Tetragonal AgMgSn from first principles

AgMgSn was derived from AgInSn (I4mm) by replacing In by Mg.

How was it computed?
Structure relaxed by r2SCAN in our DFT code. Relaxed separately: the hybrid HSE06 (our DFT code).

Computing times, on virtual CPUs of a shared AMD EPYC server
Method | k-points | One run
r2SCAN (our DFT code) | 11×11×11 | 44 s on 1 CPU
r2SCAN (VASP) | 11×11×11 | not given
r2SCAN+SOC (our DFT code) | 11×11×11 | 71 s on 1 CPU
HSE06 (our DFT code) | 9×9×9 | 49 s on 4 CPUs
One run is the wall time to compute the 3-atom cell from scratch, at fixed geometry with those k-points, plus any analysis of its bands, orbitals and charges, which differs between methods.

The plasma energy is the unscreened one, from the bands' slopes on the Fermi surface, which was sampled on a fine grid of its own, and not on the k-mesh. It is not the plasmon's energy, which is shifted by transitions between bands. Among metals that have been measured, Drude fits to optical data mostly come within 10% of such values for simple and noble metals. They are up to about 40% lower for transition metals and their compounds, and lower still for strongly correlated ones. The mean over directions is a root mean square. The product ρλ of resistivity and mean free path follows from the Fermi surface alone, which was sampled on a fine grid of its own, and not on the k-mesh. It assumes one mean free path λ for all electrons, and gives neither ρ nor λ by itself. The smaller it is, the less resistivity a thin film's or wire's surfaces add. As a guide to real films it is rough: among metals that have been measured, fits to resistivity against thickness match it for some, and are larger for most, at times tenfold. The mean over directions is a harmonic one. HSE06 tends to make a metal's bands too wide and its moments too large, so a GGA is often nearer to measurement.

What does the calculation predict?
Formation energy (eV/atom): r2SCAN gives −0.028, HSE06 gives −0.047
Volume per atom (Å³): r2SCAN gives 21.15, HSE06 gives 21.56
Drude plasma energy (mean over directions), in eV: r2SCAN gives 8.28
Resistivity times mean free path, ρλ (mean over directions), in 10⁻¹⁶ Ω m²: r2SCAN gives 9.53

It has no band gap in r2SCAN. It has none in HSE06 either.

What is known of its stability?
At 0 K, PBEsol in our DFT code finds no imaginary vibration in a supercell of 192 atoms, though HSE06 finds almost no stiffness against one strain.

Where are the atoms?
The crystal is tetragonal (I4mm). Its primitive cell in extended XYZ format, in Å:
3
Lattice="0 -3.1906 0 -3.1906 0 0 1.5953 -1.5953 -6.2331" pbc="T T T"
Ag 0 -3.191 -0.118
Mg -1.595 -1.595 -1.892
Sn 0 -3.191 -4.189